Orthorhombic Hg2GeSiAs4 from first principles

Hg2GeSiAs4 was derived from Hg2GeSiAs4 (I-4) by rearranging the Si and Hg atoms into a pattern of space group Aem2.

We optimised the atoms and lattice with plane-wave PBEsol in Quantum ESPRESSO, keeping the symmetry. For comparison we relaxed it with the machine-learned potential PET-OMAD-S.

Computing times, on virtual CPUs of a shared Intel Xeon server
Method | k-points | One run
PBEsol (Quantum ESPRESSO) | 5×5×4 | 4.8 min on 8 CPUs
r2SCAN (VASP) | 5×5×4 | not given
HSE06 (VASP) | 3×3×2 | not given
PET-OMAD-S | n/a | under 1 s on 1 CPU
One run is the wall time to compute the 16-atom cell from scratch, at fixed geometry with those k-points, plus any analysis of its bands, orbitals and charges, which differs between methods.

data_Hg2GeSiAs4
_symmetry_space_group_name_H-M 'Aem2'
_symmetry_Int_Tables_number 39
_cell_length_a 8.297
_cell_length_b 8.298
_cell_length_c 11.533
_cell_angle_alpha 90
_cell_angle_beta 90
_cell_angle_gamma 90
loop_
_atom_site_label
_atom_site_fract_x
_atom_site_fract_y
_atom_site_fract_z
Si1 0 0 0.4891
Hg1 0.5 0 0.0087
Ge1 0.2351 0.25 0.2485
As1 0.2376 0.0128 0.3768
As2 0.0067 0.25 0.1067
As3 0.4846 0.25 0.1413
Hg2 0.2418 0.25 0.7523

Si has 4 As at 2.36 to 2.48 Å; Hg has 4 As at 2.58 to 2.66 Å; Ge has 4 As at 2.41 to 2.50 Å.

Property | Method and value
Formation energy (eV/atom) | PBEsol gives 0.061, PET-OMAD-S gives 0.051
Volume per atom (Å³) | PBEsol gives 24.81, PET-OMAD-S gives 24.66
Bulk modulus (GPa) | PET-OMAD-S gives 60

It has no band gap in PBEsol. The hybrid TPSSh in the program VASP has no result, as it ends with partly filled bands, in which exact exchange at long range can trap a run.

At 0 K, PET-OMAD-S finds no imaginary vibration at the zone centre. In PBEsol another ordering, of space group C2, lies 38 meV/atom lower.